Relaxed structures: Ba2CoS2Br2

In Ba2CoS2Br2, the spins of the Co atoms were started parallel, alternating in sign from one plane of Co to the next, or absent. Indices refer to the conventional cell of the ordered crystal (I4/mmm). The atoms, the lattice and the sizes of the moments relaxed in each state.

Ba2CoS2Br2 (I4/mmm), spins alternating (001) planes, relaxed in PBE (VASP):
{"group": "I4/mmm", "cell": {"a": 4.746, "c": 17.413}, "sites": [["Ba", "4e", 0, 0, 0.3796], ["Br", "4e", 0, 0, 0.1806], ["Co", "2a", 0, 0, 0], ["S", "4c", 0, 0.5, 0]]}

Ba2CoS2Br2 (started in I4/mmm), spins alternating (110) planes, relaxed in PBE (VASP):
{"group": "Fmmm", "cell": {"a": 6.721, "b": 6.722, "c": 17.393}, "sites": [["Ba", "8i", 0, 0, 0.3792], ["Br", "8i", 0, 0, 0.1803], ["Co", "4a", 0, 0, 0], ["S", "8e", 0.25, 0.25, 0]]}

Ba2CoS2Br2 (started in I4/mmm), spins alternating (101) planes, relaxed in PBE (VASP):
{"group": "Immm", "cell": {"a": 4.616, "b": 4.88, "c": 17.402}, "sites": [["Ba", "4i", 0, 0, 0.3794], ["Br", "4i", 0, 0, 0.1802], ["Co", "2a", 0, 0, 0], ["S", "2b", 0, 0.5, 0.5], ["S", "2d", 0, 0.5, 0]]}

Ba2CoS2Br2 (I4/mmm), no spin, relaxed in PBE (VASP):
{"group": "I4/mmm", "cell": {"a": 4.561, "c": 18.391}, "sites": [["Ba", "4e", 0, 0, 0.3791], ["Br", "4e", 0, 0, 0.1871], ["Co", "2a", 0, 0, 0], ["S", "4c", 0, 0.5, 0]]}
